Trigonal ZrTiBO from first principles

ZrTiBO was built from ZrTiCO (R3m; itself made from TiN by substitution) by replacing C by B.

We optimised the atoms and lattice with plane-wave PBEsol in VASP, keeping the symmetry. For comparison we relaxed it with the machine-learned potential MACE-MPA-0.

Computing times, on virtual CPUs of a shared server
Method | k-points | One run
PBEsol (VASP) | 13×13×13 | 1.8 min on 1 CPU
MS2 (VASP) | 13×13×13 | 11 min on 1 CPU
MACE-MPA-0 | n/a | under 1 s on 1 CPU
One run is the wall time to compute the 4-atom cell from scratch, at fixed geometry with those k-points, plus any analysis of its bands, orbitals and charges, which differs between methods.

The density of states is a broadened average over interpolated bands, and can be 20% or more from the value at the Fermi level itself. The Fermi velocity is from interpolated bands, which at times puts it 10 to 20% too low.

The crystal is trigonal (R3m). Its primitive cell in extended XYZ format, in Å:
4
Lattice="1.6065 2.7825 0 3.2129 0 0 -1.6065 -0.9275 -5.2654" pbc="T T T"
B 3.213 1.855 -1.226
O 0 0 -4.003
Ti 0 0 -0.053
Zr 1.606 0.927 -2.617

Property | PBEsol | MACE-MPA-0
Formation energy (eV/atom) | −1.632 | −1.568
Volume per atom (Å³) | 11.77 | 12.09
Bulk modulus (GPa) | n/a | 180
Density of states at E_F (states/eV per atom) | 0.36 | n/a
Mean Fermi velocity (10⁵ m/s) | 5.4 | n/a

It has no band gap in PBEsol, and the states at the Fermi level are mainly Ti d and Zr d.

At 0 K, MACE-MPA-0 finds no imaginary vibration in a supercell of 16 atoms.